Relaxed structures: Hf3ZrC2N2

Films of Hf3ZrC2N2 with (11-20) faces were cut to different thicknesses. Each has the bulk's composition, and bare surfaces. The in-plane lattice was held at the bulk's, and all atoms relaxed.

The (11-20) surface of Hf3ZrC2N2 (R3m), 4.8 Å film, relaxed in r2SCAN:
24
Lattice="10.8088 0.0028 0 -0.9801 5.5473 0 0 0 16.2329" pbc="T T F"
C 9.326 0.654 6.468
C 3.342 3.308 6.46
Zr 5.484 0.188 6.592
Hf 2.42 1.345 6.606
N 6.4 2.094 6.634
Hf -0.436 2.843 6.597
Hf 7.374 4.155 6.619
N 0.463 4.778 6.658
Hf 10.783 0.011 8.116
C 3.9 0.704 8.116
Hf 7.923 1.407 8.116
N 0.968 2.066 8.116
Zr 4.861 2.846 8.116
C 8.864 3.474 8.116
Hf 2.009 4.154 8.116
N 5.955 4.886 8.116
Zr 5.484 0.188 9.641
Hf 2.42 1.345 9.626
N 6.4 2.094 9.599
Hf -0.436 2.843 9.635
Hf 7.374 4.155 9.614
N 0.463 4.778 9.575
C 9.326 0.654 9.765
C 3.342 3.308 9.773

The (11-20) surface of Hf3ZrC2N2 (R3m), 4.8 Å film, relaxed in PBEsol:
24
Lattice="10.7284 0.0001 0 -0.9742 5.5141 0 0 0 16.2329" pbc="T T F"
C 9.268 0.672 6.469
C 3.337 3.333 6.463
Zr 5.43 0.14 6.604
Hf 2.392 1.33 6.614
N 6.358 2.082 6.631
Hf -0.437 2.816 6.605
Hf 7.306 4.105 6.623
N 0.467 4.779 6.65
Hf 10.702 0.007 8.116
C 3.875 0.699 8.116
Hf 7.851 1.386 8.116
N 0.964 2.061 8.116
Zr 4.835 2.808 8.116
C 8.795 3.448 8.116
Hf 1.987 4.131 8.116
N 5.898 4.845 8.116
Zr 5.43 0.14 9.629
Hf 2.392 1.33 9.619
N 6.358 2.082 9.602
Hf -0.437 2.816 9.628
Hf 7.306 4.105 9.61
N 0.467 4.779 9.583
C 9.268 0.672 9.764
C 3.337 3.333 9.77

The (11-20) surface of Hf3ZrC2N2 (R3m), 6.5 Å film, relaxed in r2SCAN:
32
Lattice="10.8088 0.0028 0 -0.9801 5.5473 0 0 0 17.8493" pbc="T T F"
C 9.348 0.711 6.533
C 3.408 3.44 6.489
Zr 5.422 0.006 6.607
Hf 2.423 1.373 6.65
N 6.431 2.14 6.634
Hf -0.456 2.79 6.642
Hf 7.335 4.137 6.656
N 0.481 4.843 6.679
C 3.897 0.69 8.025
Hf 7.872 1.394 7.986
N 0.971 2.077 8.029
Zr 4.894 2.773 8.038
C 8.854 3.47 8.021
Hf 2.008 4.154 7.996
N 5.943 4.857 8.045
Hf 9.798 5.546 7.99
C 9.344 0.696 9.828
N 6.434 2.083 9.805
C 3.407 3.464 9.825
N 0.481 4.851 9.82
Zr 4.404 5.547 9.811
Hf 2.498 1.381 9.853
Hf 10.288 2.773 9.859
Hf 7.382 4.168 9.863
Hf 0.034 0.016 11.207
Hf 7.825 1.363 11.194
N 0.971 2.069 11.17
Zr 4.932 2.78 11.242
Hf 1.933 4.146 11.199
N 5.941 4.913 11.215
C 8.858 3.485 11.317
C 3.898 0.666 11.361

The (11-20) surface of Hf3ZrC2N2 (R3m), 6.5 Å film, relaxed in PBEsol:
32
Lattice="10.7284 0.0001 0 -0.9742 5.5141 0 0 0 17.8493" pbc="T T F"
C 9.276 0.7 6.537
C 3.386 3.419 6.506
Zr 5.391 0.021 6.627
N 6.375 2.11 6.631
Hf 2.4 1.355 6.662
Hf -0.455 2.78 6.659
Hf 7.283 4.108 6.666
N 0.479 4.816 6.667
C 3.875 0.685 8.04
Hf 7.813 1.381 8.012
Zr 4.862 2.758 8.044
C 8.784 3.446 8.043
Hf 1.982 4.128 8.016
Hf 9.729 5.513 8.014
N 0.967 2.065 8.051
N 5.886 4.828 8.056
Zr 5.35 0.001 9.805
C 9.271 0.689 9.806
Hf 2.469 1.371 9.834
N 6.373 2.071 9.793
Hf 10.216 2.756 9.835
C 3.388 3.442 9.809
Hf 7.326 4.138 9.838
N 0.48 4.822 9.798
Hf 0.032 0.022 11.19
Hf 7.77 1.351 11.183
N 0.966 2.059 11.182
Zr 4.904 2.778 11.222
Hf 1.913 4.112 11.187
N 5.888 4.867 11.218
C 3.873 0.662 11.344
C 8.789 3.457 11.312

The (11-20) surface of Hf3ZrC2N2 (R3m), 8.1 Å film, relaxed in r2SCAN:
40
Lattice="10.8088 0.0028 0 -0.9801 5.5473 0 0 0 19.4658" pbc="T T F"
C 9.357 0.717 6.502
C 3.413 3.459 6.49
Zr 5.416 0.015 6.59
Hf 2.398 1.346 6.629
N 6.433 2.135 6.648
Hf -0.461 2.795 6.629
Hf 7.359 4.125 6.632
N 0.487 4.859 6.67
C 3.896 0.688 8.032
Hf 7.891 1.384 8.041
Zr 4.884 2.777 8.032
Hf 1.99 4.154 8.048
N 5.934 4.858 8.03
Hf 10.774 0.004 8.053
N 0.977 2.075 8.06
C 8.853 3.469 8.058
C 9.339 0.7 9.733
Hf 2.47 1.386 9.733
N 6.427 2.092 9.733
Hf 10.299 2.771 9.733
C 3.415 3.46 9.733
Hf 7.395 4.163 9.733
N 0.488 4.849 9.733
Zr 4.415 5.542 9.733
Hf 10.774 0.004 11.413
C 3.896 0.688 11.433
Hf 7.891 1.384 11.425
N 0.977 2.075 11.406
Zr 4.884 2.777 11.434
C 8.853 3.469 11.408
Hf 1.99 4.154 11.418
N 5.934 4.858 11.436
Hf 2.398 1.346 12.837
N 6.433 2.135 12.818
Hf -0.461 2.795 12.837
Hf 7.359 4.125 12.834
N 0.487 4.859 12.796
Zr 5.416 0.015 12.876
C 9.357 0.717 12.964
C 3.413 3.459 12.976

The (11-20) surface of Hf3ZrC2N2 (R3m), 8.1 Å film, relaxed in PBEsol:
40
Lattice="10.7284 0.0001 0 -0.9742 5.5141 0 0 0 19.4658" pbc="T T F"
C 9.283 0.702 6.513
C 3.387 3.431 6.505
Zr 5.387 0.03 6.613
Hf 2.383 1.338 6.647
Hf -0.457 2.788 6.647
Hf 7.302 4.098 6.648
N 6.376 2.104 6.651
N 0.481 4.824 6.669
N 5.883 4.827 8.045
Hf 10.698 0.003 8.071
C 3.873 0.683 8.052
Hf 7.829 1.373 8.061
N 0.969 2.064 8.072
Zr 4.851 2.762 8.053
C 8.784 3.446 8.074
Hf 1.972 4.129 8.065
C 9.269 0.693 9.733
Hf 2.444 1.376 9.733
N 6.373 2.076 9.733
Hf 10.23 2.753 9.733
C 3.391 3.44 9.733
Hf 7.331 4.136 9.733
N 0.483 4.821 9.733
Zr 4.388 5.51 9.733
Hf 10.698 0.003 11.395
C 3.873 0.683 11.414
Hf 7.829 1.373 11.405
N 0.969 2.064 11.394
Zr 4.851 2.762 11.413
C 8.784 3.446 11.392
Hf 1.972 4.129 11.401
N 5.883 4.827 11.42
Hf 2.383 1.338 12.819
N 6.376 2.104 12.814
Hf -0.457 2.788 12.819
Hf 7.302 4.098 12.818
N 0.481 4.824 12.797
Zr 5.387 0.03 12.853
C 9.283 0.702 12.952
C 3.387 3.431 12.96
